Orthorhombic Sb3N5 from first principles

This crystal was modelled from P3N5 (Imm2) by replacing P by Sb.

Method
The geometry is from LDA (VASP, 520 eV cutoff) under symmetry constraints. Values from the machine-learned potential PET-OMat-S follow a separate relaxation.

Computing times, on virtual CPUs of a shared server
Method | k-points | One run
LDA (VASP) | 13×13×13 | 2.7 min on 4 CPUs
r2SCAN (VASP) | 13×13×13 | 9 min on 2 CPUs
PET-OMat-S | n/a | under 1 s on 1 CPU
One run is the wall time to compute the 8-atom cell from scratch, at fixed geometry with those k-points, plus any analysis of its bands, orbitals and charges, which differs between methods.

The cell's proportions changed by 25% as it relaxed. A machine-learned potential finds that this structure, once disturbed, distorts and gains at least 24 meV per atom. The density of states is a broadened average over interpolated bands, and can be 20% or more from the value at the Fermi level itself. The orbitals' densities at the program's own Fermi level add up to more than the LDA density of states. Two such values in three are over 10% too low, and some by half.

Structure
data_Sb3N5
_symmetry_space_group_name_H-M 'Imm2'
_symmetry_Int_Tables_number 44
_cell_length_a 3.202
_cell_length_b 12.623
_cell_length_c 4.954
_cell_angle_alpha 90
_cell_angle_beta 90
_cell_angle_gamma 90
loop_
_atom_site_label
_atom_site_fract_x
_atom_site_fract_y
_atom_site_fract_z
N1 0 0.1963 0.6351
N2 0 0.1112 0.1145
N3 0 0.5 0.1471
Sb1 0 0.3312 0.3942
Sb2 0 0 0.4007

Properties
Property | LDA | PET-OMat-S
Formation energy (eV/atom) | 0.412 | 0.696
Volume per atom (Å³) | 12.52 | 13.96
Density of states at E_F (states/eV per atom) | 0.02 | n/a

It has no band gap in LDA. Local-orbital PBE in the program CP2K disagrees on the formation energy, giving 0.968 eV/atom.

Stability
At 0 K, PET-OMat-S finds it unstable against strain. In LDA it is unstable against its elements.